Relaxed structures: YCu4In

In YCu4In, every Y atom was replaced by Mg, Ca or Sc. Each began in the structure of YCu4In, and the atoms and the lattice relaxed within its symmetry.

YCu4In (F-43m), relaxed in rMS-RPBEl (VASP):
{"group": "F-43m", "cell": {"a": 7.197}, "sites": [["Cu", "16e", 0.1245, 0.1245, 0.6245], ["In", "4c", 0.25, 0.25, 0.25], ["Y", "4a", 0, 0, 0]]}

MgCu4In (F-43m), relaxed in rMS-RPBEl (VASP):
{"group": "F-43m", "cell": {"a": 7.01}, "sites": [["Cu", "16e", 0.1253, 0.1253, 0.6253], ["In", "4c", 0.25, 0.25, 0.25], ["Mg", "4a", 0, 0, 0]]}

CaCu4In (F-43m), relaxed in rMS-RPBEl (VASP):
{"group": "F-43m", "cell": {"a": 7.229}, "sites": [["Ca", "4a", 0, 0, 0], ["Cu", "16e", 0.1242, 0.1242, 0.6242], ["In", "4c", 0.25, 0.25, 0.25]]}

ScCu4In (F-43m), relaxed in rMS-RPBEl (VASP):
{"group": "F-43m", "cell": {"a": 7.04}, "sites": [["Cu", "16e", 0.1252, 0.1252, 0.6252], ["In", "4c", 0.25, 0.25, 0.25], ["Sc", "4a", 0, 0, 0]]}

MgCu4In (F-43m), held on the lattice of YCu4In, relaxed in r2SCAN (VASP):
{"group": "F-43m", "cell": {"a": 7.186}, "sites": [["Cu", "16e", 0.1254, 0.1254, 0.6254], ["In", "4c", 0.25, 0.25, 0.25], ["Mg", "4a", 0, 0, 0]]}

MgCu4In (F-43m), held on the lattice of YCu4In, relaxed in PBEsol (VASP):
{"group": "F-43m", "cell": {"a": 7.134}, "sites": [["Cu", "16e", 0.1253, 0.1253, 0.6253], ["In", "4c", 0.25, 0.25, 0.25], ["Mg", "4a", 0, 0, 0]]}

MgCu4In (F-43m), held on the lattice of YCu4In, relaxed in rMS-RPBEl (VASP):
{"group": "F-43m", "cell": {"a": 7.198}, "sites": [["Cu", "16e", 0.1253, 0.1253, 0.6253], ["In", "4c", 0.25, 0.25, 0.25], ["Mg", "4a", 0, 0, 0]]}
